Computed properties of Ca2CdGe (Fmmm)

The starting structure is that of CaIn (I4/mmm), with In replaced by equal parts of Cd and Ge in one ordered arrangement.

How was it computed?
PBE: plane-wave DFT (GPAW), gave the structure
PET-OMAD-S: machine-learned potential, relaxed for itself
r2SCAN: meta-GGA DFT (VASP), at the PBE geometry

Computing times, on virtual CPUs of a shared server
Method | k-points | One run
PBE (GPAW) | 7×7×7 | 4.7 min on 6 CPUs
r2SCAN (VASP) | 7×7×7 | not given
PET-OMAD-S | n/a | under 1 s on 1 CPU
One run is the wall time to compute the 8-atom cell from scratch, at fixed geometry with those k-points, plus any analysis of its bands, orbitals and charges, which differs between methods.

The density of states is a broadened average over interpolated bands, and can be 20% or more from the value at the Fermi level itself. PBE: This metal's shear constants change too much with the k-mesh or smearing to give.

What does the calculation predict?
Method | Formation energy (eV/atom) | Bulk modulus (GPa) | Density of states within 0.4 eV of E_F (states/eV per atom)
PBE | −0.457 | 39 | 0.40
PET-OMAD-S | −0.484 | 42 | n/a
r2SCAN | n/a | n/a | 0.35

What is known of its stability?
At 0 K, PBE finds no imaginary vibration at the zone centre. Local-orbital PBE in the program CP2K relaxes the crystal into a higher symmetry, or very nearly so.

Where are the atoms?
The crystal is orthorhombic (Fmmm). Its primitive cell in extended XYZ format, in Å:
8
Lattice="0 5.0821 5.0985 3.9821 0 5.0985 3.9821 5.0821 0" pbc="T T T"
Ca 1.991 2.541 2.549
Ca 5.973 7.623 7.648
Ca 5.688 5.082 5.098
Ca 2.277 5.082 5.098
Ge 3.982 5.082 7.901
Ge 3.982 5.082 2.296
Cd 3.982 7.974 5.098
Cd 3.982 2.191 5.098